Relaxed structures: SnSi5C3Ge3

In SnSi5C3Ge3, every Sn atom was replaced by Zr or Pb. Each began in the structure of SnSi5C3Ge3, and the atoms and the lattice relaxed within its symmetry.

ZrSi5C3Ge3 (P3m1), unstable to distortion according to a learned potential, relaxed in PBE (GPAW):
{"group": "P3m1", "cell": {"a": 3.527, "c": 18.515}, "sites": [["C", "1b", "1/3", "2/3", 0.1434], ["C", "1c", "2/3", "1/3", 0.2763], ["C", "1c", "2/3", "1/3", 0.7824], ["Ge", "1a", 0, 0, 0.436], ["Ge", "1a", 0, 0, 0.9726], ["Ge", "1b", "1/3", "2/3", 0.6216], ["Si", "1a", 0, 0, 0.3058], ["Si", "1b", "1/3", "2/3", 0.0399], ["Si", "1b", "1/3", "2/3", 0.4935], ["Si", "1c", "2/3", "1/3", 0.1731], ["Si", "1c", "2/3", "1/3", 0.6827], ["Zr", "1a", 0, 0, 0.8227]]}

PbSi5C3Ge3 (P3m1), relaxed in PBE (GPAW):
{"group": "P3m1", "cell": {"a": 3.642, "c": 18.114}, "sites": [["C", "1b", "1/3", "2/3", 0.1403], ["C", "1c", "2/3", "1/3", 0.2753], ["C", "1c", "2/3", "1/3", 0.7818], ["Ge", "1a", 0, 0, 0.4376], ["Ge", "1a", 0, 0, 0.9809], ["Ge", "1b", "1/3", "2/3", 0.6232], ["Pb", "1a", 0, 0, 0.8305], ["Si", "1a", 0, 0, 0.3047], ["Si", "1b", "1/3", "2/3", 0.0349], ["Si", "1b", "1/3", "2/3", 0.4911], ["Si", "1c", "2/3", "1/3", 0.1708], ["Si", "1c", "2/3", "1/3", 0.6788]]}
